Relaxed structures: PtSSe

In PtSSe, a fraction x of the S atoms was replaced by Te. Every composition used one cell of 12 atoms with 4 of these sites, and the atoms and the lattice relaxed.

PtSSe (P2/m), relaxed in r2SCAN+D3(BJ) (our DFT code):
{"group": "P2/m", "cell": {"a": 5.247, "b": 3.628, "c": 6.288, "beta": 90.74}, "sites": [["Pt", "1a", 0, 0, 0], ["Pt", "1f", 0, 0.5, 0.5], ["S", "2n", 0.2199, 0.5, 0.1705], ["Se", "2m", 0.2624, 0, 0.6679]]}

PtSSe (P2/m), relaxed in rVV10 (our DFT code):
{"group": "P2/m", "cell": {"a": 5.174, "b": 3.711, "c": 6.438, "beta": 90.83}, "sites": [["Pt", "1a", 0, 0, 0], ["Pt", "1f", 0, 0.5, 0.5], ["S", "2n", 0.225, 0.5, 0.1713], ["Se", "2m", 0.2722, 0, 0.6675]]}

PtSSe (P2/m), relaxed in BEEF-vdW (VASP) (doubtful: it relaxed to a cell whose proportions differ from the given one's by over 8%):
{"group": "P2/m", "cell": {"a": 5.942, "b": 3.665, "c": 6.352, "beta": 90.64}, "sites": [["Pt", "1a", 0, 0, 0], ["Pt", "1f", 0, 0.5, 0.5], ["S", "2n", 0.1969, 0.5, 0.1707], ["Se", "2m", 0.2376, 0, 0.6675]]}

PtSSe (P2/m), relaxed in HSE06+D3(BJ) (our DFT code) (doubtful: it relaxed to a cell whose proportions differ from the given one's by over 8%):
{"group": "P2/m", "cell": {"a": 4.81, "b": 3.614, "c": 6.266, "beta": 90.7}, "sites": [["Pt", "1a", 0, 0, 0], ["Pt", "1f", 0, 0.5, 0.5], ["S", "2n", 0.2347, 0.5, 0.17], ["Se", "2m", 0.2797, 0, 0.6679]]}

Pt4TeS3Se4 (Cm), relaxed in r2SCAN+D3(BJ) (our DFT code):
{"group": "Cm", "cell": {"a": 10.543, "b": 7.385, "c": 8.285, "beta": 129.43}, "sites": [["Pt", "2a", 0.0009, 0.5, 0.4999], ["Pt", "2a", 0.4966, 0.5, 0.492], ["Pt", "4b", 0.255, 0.2551, 0.0037], ["S", "2a", 0.0641, 0.5, 0.8352], ["S", "2a", 0.4409, 0, 0.1672], ["S", "2a", 0.4585, 0.5, 0.1704], ["Se", "4b", 0.2082, 0.2467, 0.6641], ["Se", "4b", 0.2908, 0.2506, 0.3329], ["Te", "2a", 0.0308, 0, 0.834]]}

Pt4TeS3Se4 (Cm), relaxed in rVV10 (our DFT code):
{"group": "Cm", "cell": {"a": 10.415, "b": 7.557, "c": 8.361, "beta": 128.36}, "sites": [["Pt", "2a", 0.0006, 0.5, 0.4999], ["Pt", "2a", 0.4965, 0.5, 0.4914], ["Pt", "4b", 0.2553, 0.2553, 0.0039], ["S", "2a", 0.0618, 0.5, 0.8353], ["S", "2a", 0.4437, 0, 0.1678], ["S", "2a", 0.4618, 0.5, 0.1703], ["Se", "4b", 0.212, 0.2466, 0.6631], ["Se", "4b", 0.2865, 0.2509, 0.3337], ["Te", "2a", 0.0281, 0, 0.8339]]}

Pt4TeS3Se4 (Cm), relaxed in HSE06+D3(BJ) (our DFT code) (doubtful: it relaxed to a cell whose proportions differ from the given one's by over 8%):
{"group": "Cm", "cell": {"a": 9.66, "b": 7.356, "c": 7.993, "beta": 127.1}, "sites": [["Pt", "2a", 0.0003, 0.5, 0.4999], ["Pt", "2a", 0.4962, 0.5, 0.491], ["Pt", "4b", 0.256, 0.2555, 0.0042], ["S", "2a", 0.0567, 0.5, 0.8354], ["S", "2a", 0.4484, 0, 0.1677], ["S", "2a", 0.4675, 0.5, 0.1701], ["Se", "4b", 0.2159, 0.2462, 0.6638], ["Se", "4b", 0.2816, 0.2507, 0.3327], ["Te", "2a", 0.0237, 0, 0.8346]]}

Pt2TeSSe2 (C2/m), relaxed in rVV10 (our DFT code):
{"group": "C2/m", "cell": {"a": 10.898, "b": 7.642, "c": 8.505, "beta": 128.72}, "sites": [["Pt", "2c", 0, 0, 0.5], ["Pt", "2d", 0, 0.5, 0.5], ["Pt", "4e", 0.25, 0.25, 0], ["S", "4i", 0.2337, 0, 0.1679], ["Se", "8j", 0.0369, 0.2464, 0.3305], ["Te", "4i", 0.1912, 0.5, 0.1744]]}

Pt2TeSSe2 (C2/m), relaxed in BEEF-vdW (VASP) (doubtful: it relaxed to a cell whose proportions differ from the given one's by over 8%):
{"group": "C2/m", "cell": {"a": 12.378, "b": 7.546, "c": 8.855, "beta": 132.44}, "sites": [["Pt", "2c", 0, 0, 0.5], ["Pt", "2d", 0, 0.5, 0.5], ["Pt", "4e", 0.25, 0.25, 0], ["S", "4i", 0.2468, 0, 0.17], ["Se", "8j", 0.0205, 0.247, 0.3269], ["Te", "4i", 0.2076, 0.5, 0.1764]]}

Pt2TeSSe2 (C2/m), relaxed in HSE06+D3(BJ) (our DFT code) (doubtful: it relaxed to a cell whose proportions differ from the given one's by over 8%):
{"group": "C2/m", "cell": {"a": 10.102, "b": 7.442, "c": 8.132, "beta": 127.48}, "sites": [["Pt", "2c", 0, 0, 0.5], ["Pt", "2d", 0, 0.5, 0.5], ["Pt", "4e", 0.25, 0.25, 0], ["S", "4i", 0.2285, 0, 0.1674], ["Se", "8j", 0.0415, 0.2465, 0.3312], ["Te", "4i", 0.1871, 0.5, 0.1741]]}

Pt4Te3SSe4 (Cm), relaxed in r2SCAN+D3(BJ) (our DFT code):
{"group": "Cm", "cell": {"a": 10.551, "b": 7.641, "c": 8.412, "beta": 128.08}, "sites": [["Pt", "2a", 0.0008, 0, 0.5003], ["Pt", "2a", 0.0052, 0.5, 0.5072], ["Pt", "4b", 0.2507, 0.2561, 0.9956], ["S", "2a", 0.2818, 0.5, 0.8323], ["Se", "4b", 0.0333, 0.2485, 0.3314], ["Se", "4b", 0.4687, 0.2517, 0.6703], ["Te", "2a", 0.1929, 0.5, 0.1701], ["Te", "2a", 0.2053, 0, 0.1661], ["Te", "2a", 0.3085, 0, 0.8294]]}

Pt4Te3SSe4 (Cm), relaxed in rVV10 (our DFT code):
{"group": "Cm", "cell": {"a": 10.63, "b": 7.818, "c": 8.551, "beta": 127.62}, "sites": [["Pt", "2a", 0.0007, 0, 0.5004], ["Pt", "2a", 0.0055, 0.5, 0.5074], ["Pt", "4b", 0.2507, 0.2562, 0.9955], ["S", "2a", 0.283, 0.5, 0.8324], ["Se", "4b", 0.0357, 0.2487, 0.3315], ["Se", "4b", 0.4664, 0.2513, 0.6702], ["Te", "2a", 0.1931, 0.5, 0.1715], ["Te", "2a", 0.2039, 0, 0.1662], ["Te", "2a", 0.3083, 0, 0.8279]]}

Pt4Te3SSe4 (Cm), relaxed in HSE06+D3(BJ) (our DFT code):
{"group": "Cm", "cell": {"a": 9.811, "b": 7.602, "c": 8.161, "beta": 126.24}, "sites": [["Pt", "2a", 0.0004, 0, 0.5003], ["Pt", "2a", 0.0058, 0.5, 0.5078], ["Pt", "4b", 0.2512, 0.2564, 0.9953], ["S", "2a", 0.2896, 0.5, 0.8326], ["Se", "4b", 0.0402, 0.2493, 0.3322], ["Se", "4b", 0.4615, 0.2515, 0.6699], ["Te", "2a", 0.1887, 0.5, 0.1719], ["Te", "2a", 0.1978, 0, 0.1654], ["Te", "2a", 0.3122, 0, 0.8272]]}

PtTeSe (P2/m), relaxed in r2SCAN+D3(BJ) (our DFT code):
{"group": "P2/m", "cell": {"a": 5.284, "b": 3.884, "c": 6.722, "beta": 91.59}, "sites": [["Pt", "1a", 0, 0, 0], ["Pt", "1f", 0, 0.5, 0.5], ["Se", "2m", 0.2249, 0, 0.6727], ["Te", "2n", 0.2789, 0.5, 0.1706]]}

PtTeSe (P2/m), relaxed in rVV10 (our DFT code):
{"group": "P2/m", "cell": {"a": 5.347, "b": 3.973, "c": 6.874, "beta": 91.88}, "sites": [["Pt", "1a", 0, 0, 0], ["Pt", "1f", 0, 0.5, 0.5], ["Se", "2m", 0.2288, 0, 0.6737], ["Te", "2n", 0.28, 0.5, 0.1727]]}

PtTeSe (P2/m), relaxed in BEEF-vdW (VASP):
{"group": "P2/m", "cell": {"a": 5.588, "b": 3.941, "c": 6.821, "beta": 91.76}, "sites": [["Pt", "1a", 0, 0, 0], ["Pt", "1f", 0, 0.5, 0.5], ["Se", "2m", 0.2164, 0, 0.6737], ["Te", "2n", 0.2682, 0.5, 0.1709]]}

PtTeSe (P2/m), relaxed in HSE06+D3(BJ) (our DFT code):
{"group": "P2/m", "cell": {"a": 4.942, "b": 3.859, "c": 6.679, "beta": 91.6}, "sites": [["Pt", "1a", 0, 0, 0], ["Pt", "1f", 0, 0.5, 0.5], ["Se", "2m", 0.2372, 0, 0.6724], ["Te", "2n", 0.2901, 0.5, 0.1722]]}
